Relaxed structures: InAl2B2BiSb4

Shear strain was applied to InAl2B2BiSb4 between [001] and [100]. The strain is the decrease of the right angle between them, in hundredths of a radian. Indices refer to the conventional cell of the ordered crystal (Imm2). Only the atoms relaxed in the strained cells.

InAl2B2BiSb4 (Imm2), +0.75% shear strain between [001] and [100], relaxed in r2SCAN (VASP):
{"group": "Cm", "cell": {"a": 7.121, "b": 21.447, "c": 4.124, "beta": 124.95}, "sites": [["Al", "4b", 0.0005, 0.3843, 0.9965], ["B", "4b", 0.0119, 0.2107, 0.0117], ["Bi", "2a", 0.1821, 0.5, 0.1899], ["In", "2a", 0.0124, 0, 0.0172], ["Sb", "4b", 0.2227, 0.1195, 0.2209], ["Sb", "4b", 0.2926, 0.2879, 0.2924]]}

InAl2B2BiSb4 (Imm2), +0.75% shear strain between [001] and [100], relaxed in PBEsol (VASP):
{"group": "Cm", "cell": {"a": 6.99, "b": 21.83, "c": 3.992, "beta": 124.4}, "sites": [["Al", "4b", 0.4927, 0.1172, 0.9956], ["B", "4b", 0.4884, 0.2881, 0.9886], ["Bi", "2a", 0.3327, 0, 0.8283], ["In", "2a", 0.4705, 0.5, 0.9696], ["Sb", "4b", 0.2066, 0.2134, 0.706], ["Sb", "4b", 0.2856, 0.3787, 0.7859]]}

InAl2B2BiSb4 (Imm2), +1.5% shear strain between [001] and [100], relaxed in r2SCAN (VASP):
{"group": "Cm", "cell": {"a": 7.096, "b": 21.447, "c": 4.124, "beta": 124.67}, "sites": [["Al", "4b", 0.0006, 0.3843, 0.9926], ["B", "4b", 0.012, 0.2107, 0.0115], ["Bi", "2a", 0.1819, 0.5, 0.1973], ["In", "2a", 0.0124, 0, 0.0219], ["Sb", "4b", 0.2227, 0.1195, 0.2192], ["Sb", "4b", 0.2925, 0.2879, 0.2922]]}

InAl2B2BiSb4 (Imm2), +1.5% shear strain between [001] and [100], relaxed in PBEsol (VASP):
{"group": "Cm", "cell": {"a": 6.965, "b": 21.83, "c": 3.992, "beta": 124.11}, "sites": [["Al", "4b", 0.0074, 0.3828, 0], ["B", "4b", 0.0116, 0.2118, 0.0108], ["Bi", "2a", 0.1671, 0.5, 0.1803], ["In", "2a", 0.0294, 0, 0.0353], ["Sb", "4b", 0.2144, 0.1213, 0.2123], ["Sb", "4b", 0.2933, 0.2866, 0.2941]]}

InAl2B2BiSb4 (Imm2), +2.25% shear strain between [001] and [100], relaxed in r2SCAN (VASP):
{"group": "Cm", "cell": {"a": 7.071, "b": 21.447, "c": 4.124, "beta": 124.38}, "sites": [["Al", "4b", 0.4993, 0.1156, 0.0114], ["B", "4b", 0.4879, 0.2893, 0.9886], ["Bi", "2a", 0.3184, 0, 0.7953], ["In", "2a", 0.4876, 0.5, 0.9731], ["Sb", "4b", 0.2076, 0.2121, 0.7082], ["Sb", "4b", 0.2772, 0.3805, 0.7826]]}

InAl2B2BiSb4 (Imm2), +2.25% shear strain between [001] and [100], relaxed in PBEsol (VASP):
{"group": "Cm", "cell": {"a": 6.94, "b": 21.83, "c": 3.992, "beta": 123.82}, "sites": [["Al", "4b", 0.0076, 0.3829, 0.9951], ["B", "4b", 0.0117, 0.2118, 0.0098], ["Bi", "2a", 0.1668, 0.5, 0.1905], ["In", "2a", 0.0292, 0, 0.0423], ["Sb", "4b", 0.2145, 0.1213, 0.2101], ["Sb", "4b", 0.2932, 0.2866, 0.2937]]}
